Crystal record: In2Al5Ga3Sb10 (Pm)

In2Al5Ga3Sb10 was modelled from InGa4Sb5 (R3m) by replacing 62.5% of the Ga by Al in an ordered pattern.

How was it computed?
VASP relaxed the cell in PBEsol, with PBE PAW potentials (Al, Ga_d, In_d, Sb), a 450 eV cutoff, Gaussian smearing of 0.02 eV. That geometry also served for the hybrid B3LYP (VASP). A copy was also relaxed with the machine-learned potential PET-OMat-S.

Computing times, on virtual CPUs of a shared server
Method | k-points | One run
PBEsol (VASP) | 5×3×1 | 7.1 min on 1 CPU
r2SCAN (VASP) | 5×3×1 | 18 min on 2 CPUs
B3LYP (VASP) | 3×2×1 | 8.3 min on 4 CPUs
PET-OMat-S | n/a | under 1 s on 1 CPU
One run is the wall time to compute the 20-atom cell from scratch, at fixed geometry with those k-points, plus any analysis of its bands, orbitals and charges, which differs between methods.

Where are the atoms?
The crystal is monoclinic (Pm). Its primitive cell in fractional coordinates:
a, b, c = 4.416, 7.605, 18.099 Å; α, β, γ = 97.88°, 90°, 90°
Al 0 0.9987 0.9946
Al 0.5 0.4976 0.9947
Al 0 0.5992 0.7981
Al 0 0.2008 0.6022
Al 0 0.8016 0.406
Ga 0.5 0.0982 0.7977
Ga 0.5 0.7002 0.6019
Ga 0.5 0.3023 0.4064
In 0.5 0.9003 0.1988
In 0 0.3994 0.1994
Sb 0 0.9498 0.8459
Sb 0.5 0.4468 0.8457
Sb 0.5 0.0487 0.6499
Sb 0 0.5513 0.6495
Sb 0 0.1521 0.4534
Sb 0.5 0.6506 0.454
Sb 0 0.7531 0.2581
Sb 0.5 0.2536 0.2591
Sb 0.5 0.8477 0.042
Sb 0 0.3478 0.0427

What does the calculation predict?
Property | PBEsol | B3LYP | PET-OMat-S
Band gap (eV) | 0.21 | 1.30 | n/a
Formation energy (eV/atom) | −0.088 | n/a | −0.124
Volume per atom (Å³) | 30.10 | n/a | 31.39
Bulk modulus (GPa) | n/a | n/a | 43

The PBEsol gap is so narrow that the bands may be crossed or inverted.

What is known of its stability?
At 0 K, PET-OMat-S finds no imaginary vibration in a supercell of 40 atoms.